Relaxed structures: MgZnO2

In strained MgZnO2, one Zn atom in 8 was replaced by Mn or Ga. All runs used one cell of 32 atoms, in which the atoms and the lattice normal to the strained plane relaxed.

Mn substituting for Zn in MgZnO2 (I-42d), under +0.75% of biaxial strain in the (001) plane, 1 in 8, spin-polarized, relaxed in PBEsol (VASP):
{"group": "I-4", "cell": {"a": 6.472, "c": 18.249}, "sites": [["Mg", "4e", 0, 0, 0.2491], ["Mg", "4f", 0, 0.5, 0.5], ["Mg", "8g", 0.2483, 0.2487, 0.6255], ["Mn", "2a", 0, 0, 0], ["O", "8g", 0.0006, 0.2476, 0.6882], ["O", "8g", 0.001, 0.749, 0.4376], ["O", "8g", 0.0015, 0.745, 0.9361], ["O", "8g", 0.0016, 0.2496, 0.1873], ["Zn", "2b", 0, 0, 0.5], ["Zn", "2c", 0, 0.5, 0.25], ["Zn", "2d", 0, 0.5, 0.75], ["Zn", "8g", 0.2492, 0.2496, 0.3746]]}

Ga substituting for Zn in MgZnO2 (I-42d), under +0.75% of biaxial strain in the (001) plane, 1 in 8, relaxed in PBEsol (VASP):
{"group": "I-4", "cell": {"a": 6.472, "c": 18.301}, "sites": [["Ga", "2a", 0, 0, 0], ["Mg", "4e", 0, 0, 0.2511], ["Mg", "4f", 0, 0.5, 0.0006], ["Mg", "8g", 0.2483, 0.7491, 0.3745], ["O", "8g", 0.0008, 0.2505, 0.6864], ["O", "8g", 0.0019, 0.2471, 0.1879], ["O", "8g", 0.0019, 0.7477, 0.4377], ["O", "8g", 0.003, 0.7597, 0.9406], ["Zn", "2b", 0, 0, 0.5], ["Zn", "2c", 0, 0.5, 0.25], ["Zn", "2d", 0, 0.5, 0.75], ["Zn", "8g", 0.2461, 0.2518, 0.3742]]}
